Trigonal AuVF6 from first principles

AuVF6 was built from AgVF6 (R-3) by replacing Ag by Au.

How was it computed?
r2SCAN: meta-GGA DFT (VASP), gave the structure
HSE06: hybrid DFT (Quantum ESPRESSO), at the r2SCAN geometry
PBEsol: plane-wave DFT (VASP), relaxed for itself

Computing times, on virtual CPUs of a shared Intel Xeon server
Method | k-points | One run
r2SCAN (VASP) | 6×6×6 | not given
PBEsol (VASP) | 6×6×6 | not given
LAK (VASP) | 6×6×6 | not given
TM (VASP) | 6×6×6 | not given
HSE06 (Quantum ESPRESSO) | 3×3×3 | 6.9 min on 12 CPUs
HSE12 (VASP) | 3×3×3 | not given
RPA@r2SCAN (VASP) | n/a | not given
One run is the wall time to compute the 8-atom cell from scratch, at fixed geometry with those k-points, plus any analysis of its bands, orbitals and charges, which differs between methods. Semilocal runs correct the energies, forces and stresses of HSE12 (VASP) for a coarse k-mesh, and a single run's time leaves them out. The RPA's time for a cell covers about twenty starts of its program, on the primitive cell and several k-meshes, which count as one run.

A machine-learned potential finds that this structure, once disturbed, distorts and gains at least 18 meV per atom. The HSE06 k-mesh misses a band edge, which was reached by a step of 0.25 eV along the r2SCAN bands.

What does the calculation predict?
Property | Method and value
Band gap (eV) | r2SCAN gives 0.71, HSE06 gives 1.41, PBEsol gives 0.60
Formation energy (eV/atom) | r2SCAN gives −2.312, PBEsol gives −2.093
Volume per atom (Å³) | r2SCAN gives 13.67, PBEsol gives 13.95
Harmonic-mean electron mass (m_e) | r2SCAN gives 3.332, PBEsol gives 3.002

In r2SCAN the gap is indirect; the valence edge is mainly Au d; the conduction edge is mainly V d. The hybrid HSE12 in the program VASP disagrees on the band gap, giving 2.42 eV. LDA in the program Quantum ESPRESSO disagrees on the volume per atom, giving 12.54 Å³. PBEsol+DMFT in the program w2dynamics has no result, as it moved more charge than its fixed density allows.

What is known of its stability?
At 0 K, r2SCAN finds almost no stiffness against one strain. The RPA's numerical error is about 5 meV per atom in a crystal with a clear gap and 15 in one without, or at times three times that, so it doesn't resolve smaller differences. In RPA@r2SCAN (VASP), at the r2SCAN geometry, this crystal's formation energy from the elements is −2.012 eV/atom.

Where are the atoms?
The crystal is trigonal (R-3). Its primitive cell in POSCAR format:
AuVF6
1.0
2.5578 1.4768 4.8258
-2.5578 1.4768 4.8258
0 -2.9535 4.8258
F V Au
6 1 1
Direct
0.6994 0.1266 0.4569
0.3006 0.8734 0.5431
0.1266 0.4569 0.6994
0.8734 0.5431 0.3006
0.4569 0.6994 0.1266
0.5431 0.3006 0.8734
0.5 0.5 0.5
0 0 0